Crystal record: TaNb5AsBi5 (Imm2)

This crystal was built from TaNb5AsP5 (Imm2; itself made from NbP by substitution) by replacing P by Bi.

The DFT code relaxed the cell in r2SCAN, with the DFT code's soft PAW datasets, plane waves to 500 eV, Gaussian smearing of 0.1 eV. That geometry also served for the hybrid HSE06. A copy was also relaxed with PBEsol and the machine-learned potential MACE-MPA-0.

Computing times, on virtual CPUs of a shared AMD EPYC server
Method | k-points | One run
r2SCAN | 9×9×9 | 2.2 min on 4 CPUs
PBEsol | 9×9×9 | 2.4 min on 2 CPUs
r2SCAN+SOC | 9×9×9 | 3 min on 8 CPUs
HISS | 5×5×5 | 67 s on 8 CPUs
HSE06 | 9×9×9 | 2.9 min on 16 CPUs
MACE-MPA-0 | n/a | under 1 s on 1 CPU
One run is the wall time to compute the 12-atom cell from scratch, at fixed geometry with those k-points, plus any analysis of its bands, orbitals and charges, which differs between methods.

HSE06 tends to make a metal's bands too wide and its moments too large, so a GGA is often nearer to measurement. The density of states is a broadened average over interpolated bands, and can be 20% or more from the value at the Fermi level itself.

The crystal is orthorhombic (Imm2). Its primitive cell in POSCAR format:
TaNb5AsBi5
1.0
0 -3.7647 0
-3.7217 0 0
1.8608 -1.8823 -18.9569
Bi As Nb Ta
5 1 5 1
Direct
0.9749 0.0251 0.0501
0.3894 0.1106 0.2213
0.3038 0.6962 0.3923
0.7181 0.7819 0.5638
0.0601 0.4399 0.8798
0.6391 0.3609 0.7219
0.8324 0.1676 0.3352
0.9177 0.5823 0.1647
0.1599 0.8401 0.6801
0.2465 0.2535 0.507
0.5896 0.9104 0.8209
0.5033 0.4967 0.9934

Method | Formation energy (eV/atom) | Volume per atom (Å³) | Bulk modulus (GPa) | Density of states within 0.4 eV of E_F (states/eV per atom)
r2SCAN | 0.155 | 22.13 | n/a | 0.39
HSE06 | n/a | n/a | n/a | 0.30
PBEsol | 0.147 | 21.56 | n/a | 0.41
MACE-MPA-0 | 0.226 | 22.08 | 122 | n/a

It has no band gap in r2SCAN, and the states at the Fermi level are mainly Nb d. It has none in HSE06 either.

At 0 K, MACE-MPA-0 finds it unstable, with imaginary vibration in a supercell of 48 atoms (down to 49i cm⁻¹). In r2SCAN it is unstable against its elements.